Relaxed structures: Sc2CoSi2

Films of Sc2CoSi2 with (010) faces were cut to different thicknesses. Each has the bulk's composition, and bare surfaces. The in-plane lattice was held at the bulk's, and all atoms relaxed.

The (010) surface of Sc2CoSi2 (C2/m), 3.9 Å film, relaxed in r2SCAN:
20
Lattice="9.7954 -0.0067 0 -4.4646 8.2839 0 0 0 14.9569" pbc="T T F"
Si 6.617 3.324 6.204
Si -1.286 4.954 6.204
Sc 4.321 1.422 6.512
Sc 1.009 6.855 6.512
Sc 0.982 3.396 6.647
Sc 4.349 4.881 6.647
Si -0.531 1.05 6.686
Si 5.862 7.228 6.686
Co 6.956 1.13 6.842
Co -1.626 7.147 6.842
Co 5.504 3.002 8.115
Co -0.174 5.275 8.115
Sc 1.683 0.743 8.31
Si 3.196 3.089 8.27
Si 2.135 5.188 8.27
Sc 3.648 7.534 8.31
Sc 8.139 2.71 8.445
Sc -2.809 5.567 8.445
Si 5.844 0.808 8.752
Si -0.513 7.469 8.752

The (010) surface of Sc2CoSi2 (C2/m), 3.9 Å film, relaxed in PBEsol:
20
Lattice="9.7335 0 0 -4.4307 8.2202 0 0 0 14.9569" pbc="T T F"
Si 6.56 3.316 6.205
Si -1.257 4.905 6.205
Si -0.528 1.054 6.632
Sc 4.225 1.378 6.565
Sc 1.078 6.843 6.565
Si 5.831 7.166 6.632
Sc 1.032 3.388 6.651
Sc 4.271 4.832 6.651
Co 6.916 1.13 6.845
Co -1.613 7.09 6.845
Co 5.469 2.98 8.112
Co -0.166 5.24 8.112
Sc 1.619 0.722 8.306
Si 3.179 3.056 8.325
Si 2.124 5.164 8.325
Sc 3.684 7.498 8.306
Sc 8.16 2.733 8.392
Sc -2.857 5.488 8.392
Si 5.825 0.794 8.751
Si -0.522 7.426 8.751

The (010) surface of Sc2CoSi2 (C2/m), 5.9 Å film, relaxed in r2SCAN:
30
Lattice="9.7954 -0.0067 0 -4.4646 8.2839 0 0 0 16.9137" pbc="T T F"
Si 9.215 1.019 6.44
Si 6.592 3.378 6.395
Si -1.261 4.9 6.395
Si -3.884 7.258 6.44
Sc 4.266 1.452 6.507
Sc 1.065 6.825 6.507
Co 6.939 1.184 6.642
Co -1.608 7.093 6.642
Sc 1.046 3.475 6.688
Sc 4.284 4.803 6.688
Si 6 0.552 8.457
Sc 1.407 0.72 8.457
Sc 8.311 2.664 8.457
Co 5.538 2.89 8.457
Si 3.149 2.982 8.457
Si 2.182 5.295 8.457
Co -0.208 5.387 8.457
Sc -2.98 5.613 8.457
Sc 3.923 7.557 8.457
Si -0.67 7.725 8.457
Sc 1.046 3.475 10.225
Sc 4.284 4.803 10.225
Co 6.939 1.184 10.272
Co -1.608 7.093 10.272
Sc 4.266 1.452 10.406
Sc 1.065 6.825 10.406
Si 9.215 1.019 10.474
Si 6.592 3.378 10.519
Si -1.261 4.9 10.519
Si -3.884 7.258 10.474

The (010) surface of Sc2CoSi2 (C2/m), 5.9 Å film, relaxed in PBEsol:
30
Lattice="9.7335 0 0 -4.4307 8.2202 0 0 0 16.9137" pbc="T T F"
Si 6.548 3.358 6.408
Si -1.245 4.863 6.408
Si 9.156 1.033 6.461
Sc 4.21 1.425 6.518
Sc 1.093 6.796 6.518
Si -3.853 7.187 6.461
Co 6.891 1.167 6.63
Co -1.588 7.053 6.63
Sc 1.052 3.455 6.714
Sc 4.251 4.765 6.714
Si 5.961 0.557 8.457
Sc 1.399 0.721 8.457
Sc 8.27 2.66 8.457
Si 3.13 2.949 8.457
Co 5.502 2.89 8.457
Co -0.2 5.331 8.457
Si 2.173 5.271 8.457
Sc -2.967 5.56 8.457
Sc 3.904 7.499 8.457
Si -0.658 7.663 8.457
Sc 1.052 3.455 10.2
Sc 4.251 4.765 10.2
Co 6.891 1.167 10.284
Co -1.588 7.053 10.284
Sc 4.21 1.425 10.396
Sc 1.093 6.796 10.396
Si 9.156 1.033 10.453
Si 6.548 3.358 10.505
Si -1.245 4.863 10.505
Si -3.853 7.187 10.453

The (010) surface of Sc2CoSi2 (C2/m), 7.8 Å film, relaxed in r2SCAN:
40
Lattice="9.7954 -0.0067 0 -4.4646 8.2839 0 0 0 18.8706" pbc="T T F"
Si 6.635 3.313 6.225
Si -1.304 4.964 6.225
Si 9.198 1.003 6.479
Sc 4.245 1.396 6.524
Sc 1.086 6.882 6.524
Si -3.868 7.274 6.479
Sc 1.01 3.478 6.576
Sc 4.321 4.799 6.576
Co 6.936 1.152 6.728
Co -1.605 7.125 6.728
Co 5.473 3.047 8.226
Co -0.143 5.23 8.226
Sc 8.318 2.679 8.432
Si 3.147 3.032 8.355
Si 2.184 5.245 8.355
Sc -2.988 5.598 8.432
Sc 1.447 0.672 8.48
Sc 3.884 7.605 8.48
Si 5.995 0.713 8.609
Si -0.664 7.564 8.609
Si 6.466 3.419 10.262
Si -1.135 4.858 10.262
Sc 4.142 1.453 10.439
Sc 1.219 3.466 10.39
Sc 4.112 4.811 10.39
Sc 1.188 6.824 10.439
Si -0.482 1.107 10.516
Si 5.812 7.17 10.516
Co 6.987 1.084 10.645
Co -1.657 7.193 10.645
Co 5.525 2.98 12.143
Co -0.194 5.297 12.143
Sc 1.655 0.66 12.294
Sc 8.216 2.736 12.347
Sc -2.885 5.541 12.347
Sc 3.676 7.617 12.294
Si 3.262 3.128 12.391
Si 2.068 5.149 12.391
Si 5.826 0.819 12.645
Si -0.495 7.458 12.645

The (010) surface of Sc2CoSi2 (C2/m), 7.8 Å film, relaxed in PBEsol:
40
Lattice="9.7335 0 0 -4.4307 8.2202 0 0 0 18.8706" pbc="T T F"
Si 6.597 3.3 6.241
Si -1.294 4.921 6.241
Si 9.128 1.005 6.493
Si -3.825 7.215 6.493
Sc 4.17 1.353 6.561
Sc 1.007 3.471 6.648
Sc 4.295 4.749 6.648
Sc 1.133 6.868 6.561
Co 6.878 1.139 6.725
Co -1.575 7.081 6.725
Co 5.455 2.994 8.238
Co -0.152 5.226 8.238
Sc 8.274 2.665 8.437
Si 3.126 2.988 8.391
Si 2.177 5.233 8.391
Sc -2.972 5.555 8.437
Sc 1.434 0.689 8.481
Sc 3.868 7.531 8.481
Si 5.954 0.683 8.616
Si -0.651 7.537 8.616
Si 6.431 3.427 10.254
Si -1.128 4.793 10.254
Sc 4.11 1.445 10.433
Sc 1.217 3.421 10.39
Sc 4.086 4.799 10.39
Sc 1.192 6.775 10.433
Si -0.475 1.122 10.48
Si 5.778 7.098 10.48
Co 6.93 1.116 10.632
Co -1.627 7.104 10.632
Co 5.507 2.971 12.146
Co -0.204 5.249 12.146
Sc 1.644 0.639 12.223
Sc 3.659 7.582 12.223
Sc 8.215 2.757 12.31
Sc -2.912 5.463 12.31
Si 3.257 3.105 12.378
Si 2.046 5.115 12.378
Si 5.788 0.81 12.63
Si -0.486 7.41 12.63
